Relaxed structures: CoPtSi2

Biaxial strain was applied to CoPtSi2 in the (010) plane. Positive strain is tensile. Indices refer to the conventional cell of the ordered crystal (P21). The atoms and the rest of the lattice relaxed, so that the only stress is the imposed one.

CoPtSi2 (P21), +0.75% biaxial strain in the (010) plane, relaxed in PBEsol (GPAW):
{"group": "P2_1", "cell": {"a": 4.593, "b": 4.602, "c": 4.76, "beta": 91.52}, "sites": [["Co", "2a", 0.1633, 0.166, 0.9158], ["Pt", "2a", 0.3348, 0.8411, 0.4197], ["Si", "2a", 0.1438, 0.3407, 0.3726], ["Si", "2a", 0.3369, 0.6522, 0.9249]]}

CoPtSi2 (P21), +0.75% biaxial strain in the (010) plane, relaxed in PBE (VASP):
{"group": "P2_1", "cell": {"a": 4.617, "b": 4.631, "c": 4.83, "beta": 91.46}, "sites": [["Co", "2a", 0.1649, 0.1672, 0.9201], ["Pt", "2a", 0.3318, 0.8391, 0.4228], ["Si", "2a", 0.1446, 0.3403, 0.3704], ["Si", "2a", 0.3374, 0.6534, 0.9264]]}

CoPtSi2 (P21), +1.5% biaxial strain in the (010) plane, relaxed in PBEsol (GPAW):
{"group": "P2_1", "cell": {"a": 4.627, "b": 4.559, "c": 4.795, "beta": 91.52}, "sites": [["Co", "2a", 0.1643, 0.1623, 0.9195], ["Pt", "2a", 0.3333, 0.8433, 0.4215], ["Si", "2a", 0.1423, 0.3423, 0.3722], ["Si", "2a", 0.338, 0.6521, 0.9263]]}

CoPtSi2 (P21), +1.5% biaxial strain in the (010) plane, relaxed in PBE (VASP):
{"group": "P2_1", "cell": {"a": 4.652, "b": 4.585, "c": 4.866, "beta": 91.46}, "sites": [["Co", "2a", 0.166, 0.1628, 0.9239], ["Pt", "2a", 0.33, 0.8419, 0.4247], ["Si", "2a", 0.1429, 0.3422, 0.3697], ["Si", "2a", 0.3385, 0.6531, 0.9278]]}

CoPtSi2 (P21), +2.25% biaxial strain in the (010) plane, relaxed in PBEsol (GPAW):
{"group": "P2_1", "cell": {"a": 4.661, "b": 4.515, "c": 4.831, "beta": 91.52}, "sites": [["Co", "2a", 0.1654, 0.1577, 0.9243], ["Pt", "2a", 0.3317, 0.8464, 0.4241], ["Si", "2a", 0.1404, 0.3448, 0.3716], ["Si", "2a", 0.3393, 0.6511, 0.9278]]}

CoPtSi2 (P21), +2.25% biaxial strain in the (010) plane, relaxed in PBE (VASP):
{"group": "P2_1", "cell": {"a": 4.686, "b": 4.539, "c": 4.902, "beta": 91.46}, "sites": [["Co", "2a", 0.1671, 0.1573, 0.929], ["Pt", "2a", 0.3281, 0.8457, 0.4275], ["Si", "2a", 0.1409, 0.3452, 0.3687], ["Si", "2a", 0.3398, 0.6518, 0.9292]]}

CoPtSi2 (P21), +2.25% biaxial strain in the (010) plane, other dimensions held, relaxed in PBEsol (GPAW):
{"group": "P2_1", "cell": {"a": 4.661, "b": 4.647, "c": 4.831, "beta": 91.52}, "sites": [["Co", "2a", 0.1654, 0.1666, 0.9206], ["Pt", "2a", 0.3309, 0.8393, 0.4248], ["Si", "2a", 0.1454, 0.3405, 0.3726], ["Si", "2a", 0.3373, 0.6536, 0.9275]]}

CoPtSi2 (P21), +2.25% biaxial strain in the (010) plane, other dimensions held, relaxed in PBE (VASP):
{"group": "P2_1", "cell": {"a": 4.686, "b": 4.677, "c": 4.902, "beta": 91.46}, "sites": [["Co", "2a", 0.1673, 0.1683, 0.9253], ["Pt", "2a", 0.3272, 0.8366, 0.4289], ["Si", "2a", 0.1467, 0.3397, 0.3704], ["Si", "2a", 0.3376, 0.6554, 0.9293]]}
